Relaxed structures: La4Ni3O8

In La4Ni3O8, one O atom in 16 (site 1 of 3) was replaced by C, As or Br. All runs used one cell of 30 atoms, in which the atoms and the lattice relaxed.

La4Ni3O8 (I4/mmm), relaxed in PBEsol:
{"group": "I4/mmm", "cell": {"a": 3.896, "c": 26.071}, "sites": [["La", "4e", 0, 0, 0.2994], ["La", "4e", 0, 0, 0.4343], ["Ni", "2a", 0, 0, 0], ["Ni", "4e", 0, 0, 0.1224], ["O", "4c", 0, 0.5, 0], ["O", "4d", 0, 0.5, 0.25], ["O", "8g", 0, 0.5, 0.1261]]}

La4Ni3O8 (I4/mmm), relaxed in HSE06:
{"group": "I4/mmm", "cell": {"a": 3.925, "c": 26.233}, "sites": [["La", "4e", 0, 0, 0.299], ["La", "4e", 0, 0, 0.4342], ["Ni", "2a", 0, 0, 0], ["Ni", "4e", 0, 0, 0.1251], ["O", "4c", 0, 0.5, 0], ["O", "4d", 0, 0.5, 0.25], ["O", "8g", 0, 0.5, 0.1256]]}

C substituting for O (site 1 of 3) in La4Ni3O8 (I4/mmm), 1 in 16, spin-polarized, relaxed in PBEsol:
{"group": "C2/m", "cell": {"a": 5.532, "b": 26.146, "c": 5.532, "beta": 91.22}, "sites": [["C", "2d", 0, 0.5, 0.5], ["La", "8j", 0.2424, 0.0669, 0.7577], ["La", "8j", 0.2493, 0.299, 0.2502], ["Ni", "4i", 0.231, 0.5, 0.731], ["Ni", "8j", 0.2481, 0.377, 0.7481], ["O", "2a", 0, 0, 0], ["O", "2b", 0, 0.5, 0], ["O", "2c", 0, 0, 0.5], ["O", "4g", 0, 0.1272, 0], ["O", "4g", 0, 0.2491, 0], ["O", "4g", 0, 0.3736, 0], ["O", "4h", 0, 0.1264, 0.5], ["O", "4h", 0, 0.2507, 0.5], ["O", "4h", 0, 0.3725, 0.5]]}

C substituting for O (site 1 of 3) in La4Ni3O8 (I4/mmm), 1 in 16, spin-polarized, relaxed in r2SCAN (doubtful):
{"group": "C2/m", "cell": {"a": 5.599, "b": 26.346, "c": 5.599, "beta": 90.91}, "sites": [["C", "2d", 0, 0.5, 0.5], ["La", "8j", 0.2433, 0.0673, 0.7566], ["La", "8j", 0.2492, 0.2988, 0.2502], ["Ni", "4i", 0.2347, 0.5, 0.7347], ["Ni", "8j", 0.2484, 0.3753, 0.7483], ["O", "2a", 0, 0, 0], ["O", "2b", 0, 0.5, 0], ["O", "2c", 0, 0, 0.5], ["O", "4g", 0, 0.127, 0], ["O", "4g", 0, 0.2494, 0], ["O", "4g", 0, 0.3738, 0], ["O", "4h", 0, 0.1261, 0.5], ["O", "4h", 0, 0.2503, 0.5], ["O", "4h", 0, 0.3728, 0.5]]}

C substituting for O (site 1 of 3) in La4Ni3O8 (I4/mmm), 1 in 16, spin-polarized, relaxed in HSE06 (doubtful):
{"group": "C2/m", "cell": {"a": 5.617, "b": 26.148, "c": 5.617, "beta": 90.97}, "sites": [["C", "2d", 0, 0.5, 0.5], ["La", "8j", 0.2431, 0.0677, 0.7569], ["La", "8j", 0.2491, 0.2985, 0.2503], ["Ni", "4i", 0.2359, 0.5, 0.7359], ["Ni", "8j", 0.2484, 0.3748, 0.7483], ["O", "2a", 0, 0, 0], ["O", "2b", 0, 0.5, 0], ["O", "2c", 0, 0, 0.5], ["O", "4g", 0, 0.126, 0], ["O", "4g", 0, 0.2493, 0], ["O", "4g", 0, 0.3741, 0], ["O", "4h", 0, 0.1258, 0.5], ["O", "4h", 0, 0.2504, 0.5], ["O", "4h", 0, 0.3738, 0.5]]}

As substituting for O (site 1 of 3) in La4Ni3O8 (I4/mmm), 1 in 16, spin-polarized, relaxed in PBEsol (doubtful: the cells may differ in a second way, such as a distortion that only some of them made, so their differences needn't come from the stated change):
30
Lattice="3.9431 3.9537 -0.2994 3.9427 -3.9533 0.3001 -1.9728 -1.0143 -13.3322" pbc="T T T"
Ni 1.956 2.232 -13.22
O -0.015 -1.767 -12.851
Ni 1.956 -1.825 -12.911
O 3.927 -1.769 -12.846
O 1.955 -3.747 -12.74
La -0.051 0.314 -11.586
La 3.963 0.317 -11.586
Ni 1.956 2.396 -10.22
O 1.951 0.438 -9.982
Ni 1.956 -1.533 -9.924
O -0.015 -1.541 -9.777
O 3.927 -1.526 -9.767
O 1.961 -3.513 -9.669
La 3.927 0.579 -8.092
La 3.927 -3.37 -7.789
O 1.957 0.679 -6.795
O -0.016 -1.298 -6.648
O 3.927 -1.297 -6.643
O 1.954 -3.275 -6.496
La 1.954 -1.205 -5.414
La 5.9 -1.204 -5.413
O 3.929 2.952 -3.739
O 1.907 0.928 -3.577
O 5.948 0.926 -3.578
O 3.928 -1.101 -3.428
Ni 3.928 0.943 -3.36
Ni 3.927 -3.024 -3.249
La 1.956 -0.937 -1.943
La 5.899 -0.937 -1.941
As 3.929 1.136 -0.819
